Hf3Sn (Cmcm)

Hf3Sn was derived from Ti3Sn (Cmcm) by replacing Ti by Hf.

How was it computed?
The geometry is from r2SCAN (VASP, 450 eV cutoff) under symmetry constraints. Single-point runs followed with the hybrid HSE06 (VASP). Values from PBEsol (VASP) and the machine-learned potential PET-MAD-S 1.6 follow a separate relaxation.

Computing times, on virtual CPUs of a shared Intel Xeon server
Method | k-points | One run
r2SCAN (VASP) | 8×8×8 | not given
r2SCAN (GPAW) | 8×8×8 | 6.9 min on 8 CPUs
PBEsol (VASP) | 8×8×8 | not given
HSE06 (VASP) | 6×6×6 | not given
PET-MAD-S 1.6 | n/a | under 1 s on 1 CPU
One run is the wall time to compute the 8-atom cell from scratch, at fixed geometry with those k-points, plus any analysis of its bands, orbitals and charges, which differs between methods. HSE06 (VASP) takes its exact exchange from every second k-point along each axis.

HSE06 tends to make a metal's bands too wide and its moments too large, so a GGA is often nearer to measurement. The density of states is a broadened average over interpolated bands, and can be 20% or more from the value at the Fermi level itself.

Where are the atoms?
Orthorhombic, Cmcm (No. 63), with a = 6.115 Å, b = 11.040 Å, c = 5.065 Å
Hf 4c (0, 0.1777, 3/4), 8g (0.246, 0.0761, 1/4)
Sn 4c (0, 0.3329, 1/4)

What does the calculation predict?
Formation energy (eV/atom): r2SCAN gives −0.251, PBEsol gives −0.295, PET-MAD-S 1.6 gives −0.264
Volume per atom (Å³): r2SCAN gives 21.37, PBEsol gives 20.87, PET-MAD-S 1.6 gives 21.49
Bulk modulus (GPa): PET-MAD-S 1.6 gives 108
Density of states at E_F (states/eV per atom): r2SCAN gives 0.69, HSE06 gives 0.51, PBEsol gives 0.74

It has no band gap in r2SCAN, and the states at the Fermi level are mainly Hf d. It has none in HSE06 either.

What is known of its stability?
At 0 K, PET-MAD-S 1.6 finds no imaginary vibration in a supercell of 64 atoms.